Relaxed structures: ZrV2N3

Films of ZrV2N3 with (10-10) faces were cut to different thicknesses. Each has the bulk's composition, and bare surfaces. Indices refer to the conventional cell of the ordered crystal (P-3m1). The in-plane lattice was held at the bulk's, and all atoms relaxed.

ZrV2N3 (P-3m1), relaxed in r2SCAN (VASP):
{"group": "P-3m1", "cell": {"a": 3.042, "c": 7.314}, "sites": [["N", "1a", 0, 0, 0], ["N", "2d", "1/3", "2/3", 0.6888], ["V", "2d", "1/3", "2/3", 0.1553], ["Zr", "1b", 0, 0, 0.5]]}

The (10-10) surface of ZrV2N3 (P-3m1), 5.2 Å film, relaxed in r2SCAN (VASP):
12
Lattice="3.0417 0 0 0 7.3153 0 0 0 17.3587" pbc="T T F"
N 0 5.017 6.585
V 0 1.085 6.987
Zr 1.521 3.846 7.183
N 1.521 0.052 7.343
V 0 6.212 8.093
N 0 2.36 8.318
N 1.521 4.955 9.041
V 1.521 1.104 9.265
N 0 7.263 10.016
Zr 0 3.469 10.176
V 1.521 6.23 10.372
N 1.521 2.299 10.773

The (10-10) surface of ZrV2N3 (P-3m1), 7.8 Å film, relaxed in r2SCAN (VASP):
18
Lattice="3.0417 0 0 0 7.3153 0 0 0 19.9739" pbc="T T F"
N 0 5.025 6.634
V 0 1.052 6.93
Zr 1.521 3.791 7.098
N 1.521 7.314 7.347
V 0 6.214 8.147
N 0 2.349 8.259
N 1.521 4.968 9.018
V 1.521 1.098 9.128
N 0 0 9.987
Zr 0 3.658 9.987
V 1.521 6.217 10.846
N 1.521 2.348 10.956
N 0 4.966 11.715
V 0 1.102 11.827
N 1.521 0.001 12.627
Zr 1.521 3.524 12.876
V 0 6.263 13.044
N 0 2.29 13.34

The (10-10) surface of ZrV2N3 (P-3m1), 10.5 Å film, relaxed in r2SCAN (VASP):
24
Lattice="3.0417 0 0 0 7.3153 0 0 0 22.5891" pbc="T T F"
N 0 5.034 6.583
V 0 1.038 6.88
Zr 1.521 3.78 7.033
N 1.521 7.307 7.303
V 0 6.19 8.092
N 0 2.364 8.18
N 1.521 4.961 8.976
V 1.521 1.15 9.07
Zr 0 3.642 9.893
N 0 7.297 9.915
N 1.521 2.324 10.882
V 1.521 6.357 10.895
V 0 0.958 11.694
N 0 4.991 11.707
N 1.521 0.018 12.675
Zr 1.521 3.674 12.696
V 0 6.165 13.519
N 0 2.355 13.613
N 1.521 4.952 14.409
V 1.521 1.125 14.497
N 0 0.008 15.286
Zr 0 3.536 15.556
V 1.521 6.278 15.709
N 1.521 2.281 16.006

The (10-10) surface of ZrV2N3 (P-3m1), 10.5 Å film, relaxed in PBEsol (Quantum ESPRESSO):
24
Lattice="3.0118 0 0 0 7.2724 0 0 0 22.5891" pbc="T T F"
N 0 5.049 6.639
V 0 1.053 6.921
Zr 1.506 3.798 7.122
N 1.506 0.015 7.362
N 0 2.346 8.215
V 0 6.181 8.168
N 1.506 4.97 9.015
V 1.506 1.141 9.14
Zr 0 3.615 9.925
N 0 7.269 9.967
N 1.506 2.277 10.894
V 1.506 6.223 10.915
V 0 1.049 11.674
N 0 4.995 11.696
N 1.506 0.003 12.623
Zr 1.506 3.657 12.664
V 0 6.132 13.449
N 0 2.303 13.575
V 1.506 1.092 14.421
N 1.506 4.926 14.374
N 0 7.257 15.227
Zr 0 3.475 15.467
V 1.506 6.22 15.668
N 1.506 2.223 15.95
